Relaxed structures: TaPO5

Films of TaPO5 with (100) faces were cut to different thicknesses. Each has the bulk's composition, and bare surfaces. Indices refer to the conventional cell of the ordered crystal (P4/nmm). The in-plane lattice was held at the bulk's, and all atoms relaxed.

TaPO5 (P4/nmm), relaxed in PBEsol (GPAW):
{"group": "P4/nmm", "origin": 2, "cell": {"a": 6.49, "c": 3.977}, "sites": [["O", "2c", 0.25, 0.25, 0.2239], ["O", "8i", 0.0547, 0.75, 0.2788], ["P", "2b", 0.25, 0.75, 0.5], ["Ta", "2c", 0.25, 0.25, 0.7629]]}

The (100) surface of TaPO5 (P4/nmm), 6.5 Å film, relaxed in PBEsol (GPAW):
14
Lattice="6.4902 0 0 0 3.9771 0 0 0 18.7597" pbc="T T F"
O 3.245 1.032 6.288
P 3.245 1.905 7.467
O 1.935 2.782 7.662
O 4.555 2.782 7.662
O 0 0.811 7.76
Ta 0 2.918 8.009
O 3.245 1.103 8.904
O 0 2.874 9.855
Ta 3.245 1.059 10.75
O 3.245 3.166 10.999
O 1.31 1.195 11.098
O 5.18 1.195 11.098
P 0 2.073 11.293
O 0 2.945 12.472

The (100) surface of TaPO5 (P4/nmm), 9.7 Å film, relaxed in PBEsol (GPAW):
21
Lattice="6.4902 0 0 0 3.9771 0 0 0 21.9961" pbc="T T F"
O 3.245 0.997 6.421
O 0 0.853 7.575
P 3.245 1.877 7.6
O 1.921 2.792 7.668
O 4.569 2.792 7.668
Ta 0 2.995 7.849
O 3.245 1.222 9.045
O 0 2.994 9.753
Ta 3.245 1.048 10.998
O 1.247 1.191 10.998
O 5.243 1.191 10.998
P 0 2.056 10.998
O 3.245 3.185 10.998
O 0 2.994 12.243
O 3.245 1.222 12.951
Ta 0 2.995 14.147
O 1.921 2.792 14.328
O 4.569 2.792 14.328
O 0 0.853 14.421
P 3.245 1.877 14.397
O 3.245 0.997 15.575

The (100) surface of TaPO5 (P4/nmm), 12.9 Å film, relaxed in PBEsol (GPAW):
28
Lattice="6.4902 0 0 0 3.9771 0 0 0 25.2324" pbc="T T F"
O 3.245 0.982 6.342
P 3.245 1.848 7.528
O 0 0.8 7.661
O 1.924 2.751 7.652
O 4.566 2.751 7.652
Ta 0 2.931 7.914
O 3.245 1.134 8.963
O 0 2.909 9.799
Ta 3.245 0.96 10.874
O 3.245 3.098 10.942
O 1.261 1.111 10.983
O 5.23 1.111 10.983
P 0 1.98 11.08
O 0 2.858 12.324
O 3.245 1.119 12.909
P 3.245 1.997 14.153
O 1.984 2.866 14.249
O 4.506 2.866 14.249
O 0 0.879 14.29
Ta 0 3.018 14.359
O 3.245 1.068 15.433
O 0 2.843 16.269
Ta 3.245 1.046 17.319
O 1.321 1.226 17.58
O 5.169 1.226 17.58
O 3.245 3.177 17.571
P 0 2.129 17.704
O 0 2.995 18.891

The (100) surface of TaPO5 (P4/nmm), 16.2 Å film, relaxed in PBEsol (GPAW):
35
Lattice="6.4902 0 0 0 3.9771 0 0 0 28.4687" pbc="T T F"
O 3.245 0.964 6.387
O 0 0.813 7.591
P 3.245 1.849 7.561
O 1.925 2.758 7.651
O 4.565 2.758 7.651
Ta 0 2.95 7.862
O 3.245 1.176 9.01
O 0 2.94 9.752
Ta 3.245 1.008 10.937
O 1.256 1.155 10.984
O 5.234 1.155 10.984
P 0 2.024 11.031
O 3.245 3.146 10.989
O 0 2.943 12.255
O 3.245 1.175 12.952
O 0 0.956 14.234
P 3.245 2.032 14.234
O 1.971 2.918 14.234
O 4.52 2.918 14.234
Ta 0 3.102 14.234
O 3.245 1.175 15.517
O 0 2.943 16.214
P 0 2.024 17.438
Ta 3.245 1.008 17.532
O 1.256 1.155 17.485
O 5.234 1.155 17.485
O 3.245 3.146 17.48
O 0 2.94 18.717
O 3.245 1.176 19.458
Ta 0 2.95 20.607
O 1.925 2.758 20.818
O 4.565 2.758 20.818
O 0 0.813 20.878
P 3.245 1.849 20.908
O 3.245 0.964 22.082
